MgCd2STe2 (C2)

MgCd2STe2 was built from MgCd2SeTe2 (C2; itself made from CdTe by substitution) by replacing Se by S.

Our DFT code relaxed the cell in PBEsol, with our DFT code's soft PAW datasets, plane waves to 420 eV, Gaussian smearing of 0.1 eV. That geometry also served for TASK (VASP).

Computing times, on virtual CPUs of a shared AMD EPYC server
Method | k-points | One run
PBEsol (our DFT code) | 10×10×4 | 99 s on 1 CPU
r2SCAN (our DFT code) | 10×10×4 | 91 s on 1 CPU
TASK (VASP) | 10×10×4 | not given
r2SCAN0 (VASP) | 4×4×2 | not given
HSE06 (our DFT code) | 4×4×2 | 77 s on 1 CPU
One run is the wall time to compute the 6-atom cell from scratch, at fixed geometry with those k-points, plus any analysis of its bands, orbitals and charges, which differs between methods. Semilocal runs correct the energies, forces and stresses of r2SCAN0 (VASP) and HSE06 (our DFT code) for a coarse k-mesh, and a single run's time leaves them out.

Spin-orbit coupling is left out of the properties listed below, though the crystal holds Te. The formation energy's elemental references include the S8 molecule. TASK is a meta-GGA for band gaps, whose exchange depends strongly on the kinetic energy density, with LDA correlation.

The crystal is monoclinic (C2). Its primitive cell in POSCAR format:
MgCd2STe2
1.0
3.6597 -2.2151 -0.0074
3.6597 2.2151 -0.0074
-0.0201 0 9.9945
Mg S Cd Te
1 1 2 2
Direct
0.5105 0.4895 0
0.4997 0.5003 0.5
0.9979 0.504 0.3527
0.496 0.0021 0.6473
0.0009 0.505 0.8226
0.495 0.9991 0.1774

Mg has 4 Te at 2.78 Å; Cd has 2 S at 2.59 to 2.60 and 2 Te at 2.82 to 2.83 Å.

Property | Method and value
Band gap (eV) | PBEsol gives 0.36, TASK gives 1.74
Formation energy (eV/atom) | PBEsol gives −0.509
Volume per atom (Å³) | PBEsol gives 27.01
Harmonic-mean electron mass (m_e) | PBEsol gives 0.080, TASK gives 0.176
Harmonic-mean hole mass (m_e) | PBEsol gives 0.31, TASK gives 0.50
Highest TO phonon at Γ (cm⁻¹) | PBEsol gives 292

In PBEsol the gap is direct; the valence edge is mainly Te p. Local-orbital PBEsol in the program SIESTA has no result, as it relaxes the crystal to another structure.

At 0 K, PBEsol finds a vibration that is very soft or unstable. Local-orbital LDA in the program CP2K and r2SCAN in our DFT code relax the crystal into a higher symmetry, or very nearly so.